Relaxed structures: CaMnO2

Biaxial strain was applied to CaMnO2 in the (001) plane. Positive strain is tensile. Indices refer to the conventional cell of the ordered crystal (C2/m). On the cubic axes of the simpler crystal in which Mn and Ca aren't told apart, (001) is of the type {111}. The atoms and the rest of the lattice relaxed, so that the only stress is the imposed one.

CaMnO2 (C2/m), -0.8% biaxial strain in the (001) plane, spin-polarized, relaxed in PBE (VASP):
{"group": "C2/m", "cell": {"a": 5.66, "b": 3.276, "c": 5.659, "beta": 109.75}, "sites": [["Ca", "2a", 0, 0, 0], ["Mn", "2d", 0, 0.5, 0.5], ["O", "4i", 0.2439, 0, 0.7359]]}

CaMnO2 (C2/m), -1.6% biaxial strain in the (001) plane, spin-polarized, relaxed in PBE (VASP):
{"group": "C2/m", "cell": {"a": 5.614, "b": 3.249, "c": 5.682, "beta": 109.5}, "sites": [["Ca", "2a", 0, 0, 0], ["Mn", "2d", 0, 0.5, 0.5], ["O", "4i", 0.244, 0, 0.7361]]}

CaMnO2 (C2/m), -2.4% biaxial strain in the (001) plane, spin-polarized, relaxed in PBE (VASP):
{"group": "C2/m", "cell": {"a": 5.569, "b": 3.223, "c": 5.705, "beta": 109.26}, "sites": [["Ca", "2a", 0, 0, 0], ["Mn", "2d", 0, 0.5, 0.5], ["O", "4i", 0.2441, 0, 0.7363]]}

CaMnO2 (C2/m), -2.4% biaxial strain in the (001) plane, other dimensions held, spin-polarized, relaxed in PBE (VASP):
{"group": "C2/m", "cell": {"a": 5.569, "b": 3.223, "c": 5.62, "beta": 109.54}, "sites": [["Ca", "2a", 0, 0, 0], ["Mn", "2d", 0, 0.5, 0.5], ["O", "4i", 0.2439, 0, 0.7356]]}
